Monoclinic In5Sn2 from first principles

The starting structure is a calculated one from the Alexandria database (agm005531685).

We optimised the atoms and lattice with plane-wave r2SCAN in VASP, keeping the symmetry. For comparison we relaxed it with PBEsol (GPAW) and the machine-learned potential MACE-MPA-0.

Computing times, on virtual CPUs of a shared Intel Xeon server
Method | k-points | One run
r2SCAN (VASP) | 8×8×5 | not given
r2SCAN (GPAW) | 8×8×5 | 6.9 min on 8 CPUs
PBEsol (GPAW) | 8×8×5 | 2.1 min on 6 CPUs
MACE-MPA-0 | n/a | under 1 s on 1 CPU
One run is the wall time to compute the 7-atom cell from scratch, at fixed geometry with those k-points, plus any analysis of its bands, orbitals and charges, which differs between methods.

The density of states is a broadened average over interpolated bands, and can be 20% or more from the value at the Fermi level itself. The k-mesh alone can make changes of about 3% in the density of states, so its trend here is hardly resolved.

Method | Formation energy (eV/atom) | Volume per atom (Å³) | Bulk modulus (GPa) | Density of states at E_F (states/eV per atom)
r2SCAN | 0.065 | 26.70 | n/a | 0.44
PBEsol | 0.000 | 25.61 | n/a | 0.45
MACE-MPA-0 | 0.010 | 27.39 | 34 | n/a

It has no band gap in r2SCAN, and the states at the Fermi level are mainly In p, Sn p and In s. With 11×11×7 k-points in place of 8×8×5, r2SCAN gives a density of states at E_F of 0.50 states/eV per atom.

At 0 K, MACE-MPA-0 finds no imaginary vibration in a supercell of 56 atoms. In r2SCAN it is unstable against its elements.

The crystal is monoclinic (C2/m). Its primitive cell in JSON:
{"lattice_angstrom": [[5.4643, -2.3962, 0.0017], [5.4643, 2.3962, 0.0017], [-0.79, 0.0, 7.1374]], "species": ["In", "In", "In", "In", "In", "Sn", "Sn"], "fractional": [[0.0, 0.0, 0.0], [0.145, 0.145, 0.4278], [0.855, 0.855, 0.5722], [0.2855, 0.2855, 0.8595], [0.7145, 0.7145, 0.1405], [0.4303, 0.4303, 0.2905], [0.5697, 0.5697, 0.7095]]}